Crystal record: V2Ta2NbC5 (R3m)

This crystal was derived from Hf2Ta2NbC5 (R3m; itself made from Ti2NbTa2C5 by substitution) by replacing Hf by V.

Method
Structure relaxed by r2SCAN in our DFT code. Relaxed separately: PBE (our DFT code) and the machine-learned potential SevenNet-0.

Computing times, on virtual CPUs of a shared Intel Xeon (Granite Rapids) server
Method | k-points | One run
r2SCAN (our DFT code) | 11×11×11 | 4 min on 2 CPUs
r2SCAN (VASP) | 11×11×11 | not given
PBE (our DFT code) | 11×11×11 | 2.2 min on 2 CPUs
revTPSS (VASP) | 11×11×11 | not given
SevenNet-0 | n/a | under 1 s on 1 CPU
One run is the wall time to compute the 10-atom cell from scratch, at fixed geometry with those k-points, plus any analysis of its bands, orbitals and charges, which differs between methods.

The density of states is a broadened average over interpolated bands, and can be 20% or more from the value at the Fermi level itself. The formation energy's elemental references include diamond-cubic C.

Properties
Property | r2SCAN | PBE | SevenNet-0
Formation energy (eV/atom) | −0.624 | −0.544 | −0.543
Volume per atom (Å³) | 10.30 | 10.38 | 10.41
Bulk modulus (GPa) | n/a | n/a | 319
Density of states at E_F (states/eV per atom) | 0.46 | 0.48 | n/a

It has no band gap in r2SCAN.

Stability
At 0 K, SevenNet-0 finds no imaginary vibration in a supercell of 40 atoms.

Structure
Trigonal, R3m (No. 160, hexagonal axes), with a = 3.086 Å, c = 37.474 Å
C 3a (0, 0, 0.4001), 3a (0, 0, 0.1981), 3a (0, 0, 0.7955), 3a (0, 0, 0.0051), 3a (0, 0, 0.6012)
Nb 3a (0, 0, 0.3032)
V 3a (0, 0, 0.0975), 3a (0, 0, 0.7027)
Ta 3a (0, 0, 0.9000), 3a (0, 0, 0.4965)